Magnetic moments of CrTa2O7 (Cm)

The starting structure is that of TiNb2O7 (Cm), with Ti replaced by Cr, and Nb replaced by Ta.

VASP relaxed the atoms and the lattice in PBE+U, with PBE PAW potentials (O, Cr_pv, Ta_pv), a 520 eV cutoff, Gaussian smearing of 0.05 eV, U = 3.7 eV on Cr d and 6×6×6 k-points along the computed cell's own vectors. r2SCAN was run once at that geometry, with no U, from the same starting spins. Its potential for Cr has the 3p shell in the core. The spins are collinear and spin–orbit coupling is left out, so no moment has an orbital part. An atom's moment is the part within a sphere round it, so the atoms' moments needn't add up to the cell's. In a test, such moments on V to Ni lay typically 0.2 to 0.4 μB from measured ordered moments. In a test, a search of spin orders like the one below ended with antiparallel spins for three in four known antiferromagnets, and with parallel ones for seven in eight ferromagnets.

Computing times, on virtual CPUs of a shared server
Method | k-points | Work | Runs | Total CPU time
PBE+U (VASP) | 6×6×6 | 1 cell of 30 atoms, relaxed | 8 | 50 h
r2SCAN (VASP) | 6×6×6 | 1 cell of 30 atoms, fixed geometry | 1 | 22 h
A total includes any relaxation, mostly from another method's geometry, and further runs for band edges, spin states, other properties or references, whose cells and meshes can differ.

In a metal, r2SCAN tends to overstate moments. The PBE+U formation energy is against the pure elements, each relaxed by the same method but with no U on Cr. It includes the fitted corrections of Wang et al. (2021) that the Materials Project uses: −0.687 eV for each O and −1.999 eV for each Cr. In a test on known compounds, such values lay typically 0.05 eV per atom from measured enthalpies, and over 0.18 in one case of ten. It doesn't show whether the crystal is stable against other compounds.

The crystal is monoclinic (Cm). Its 30-atom cell in extended XYZ format, in Å:
30
Lattice="0 -3.8696 0 -10.1768 1.9348 0.003 -4.1338 1.9348 -10.2989" pbc="T T T"
O -4.084 0 -5.856
O -10.236 0 -4.343
O -10.063 1.935 -2.036
O -4.288 -1.935 -8.253
O -5.88 0 -3.871
O -8.359 0 -6.424
O -7.821 1.935 -8.434
O -6.487 -1.935 -1.935
O -2.032 0 -0.175
O -12.384 0 -10.184
O -10.052 1.935 -6.138
O -4.199 -1.935 -4.126
O -5.862 0 -0.013
O -4.22 -1.935 -0.094
O -2.013 0 -3.962
O -12.339 0 -6.366
O -3.878 0 -2.073
O -10.398 0 -8.293
O -8.182 1.935 -4.28
O -6.158 -1.935 -5.988
O -0.161 -1.935 -0.008
Cr -3.833 0 -3.758
Cr -10.427 0 -6.416
Cr -3.765 0 -0.065
Ta -7.962 1.935 -6.628
Ta -6.366 -1.935 -3.745
Ta -10.309 1.935 -3.853
Ta -3.983 -1.935 -6.417
Ta -4.139 -1.935 -10.268
Ta -10.468 0 -10.141

Spin moments in μB, in the same order of atoms:
PBE+U: −0.02 −0.01 −0.01 0.00 −0.02 −0.01 −0.02 −0.01 −0.26 −0.02 −0.02 −0.05 −0.01 −0.16 −0.03 −0.03 −0.35 −0.09 −0.01 0.00 −0.06 1.98 2.79 2.23 0.02 0.01 0.03 0.03 0.03 0.04
r2SCAN: −0.01 0.00 −0.01 0.00 −0.01 −0.01 −0.01 −0.01 −0.23 −0.01 −0.02 −0.02 0.00 −0.05 0.01 −0.02 −0.31 −0.03 0.00 0.00 −0.06 1.83 2.65 2.01 0.02 0.01 0.03 0.04 0.03 0.04

Property | Method and value
Net spin moment of the 30-atom cell | PBE+U gives 6.00 μB, r2SCAN gives 6.01 μB
Formation energy | PBE+U gives −2.907 eV/atom
Volume | PBE+U gives 13.52 Å³ per atom

In PBE+U the state given has antiparallel spins that don't cancel, and no gap or one of under 0.1 eV. Its spins started with sizes of 4 μB on Cr. The crystal was first relaxed from a start with parallel spins, and two other patterns of signs were then tried at that geometry. The first state is the one given. The nearest other had antiparallel spins that don't cancel, with a net moment of 0.33 μB for this cell, and lay 16 meV per atom of Cr above it. An order that wasn't tried may lie lower. The relaxation kept the symmetry of the atoms and their starting spins. Any distortions of under 0.02 Å were then averaged out.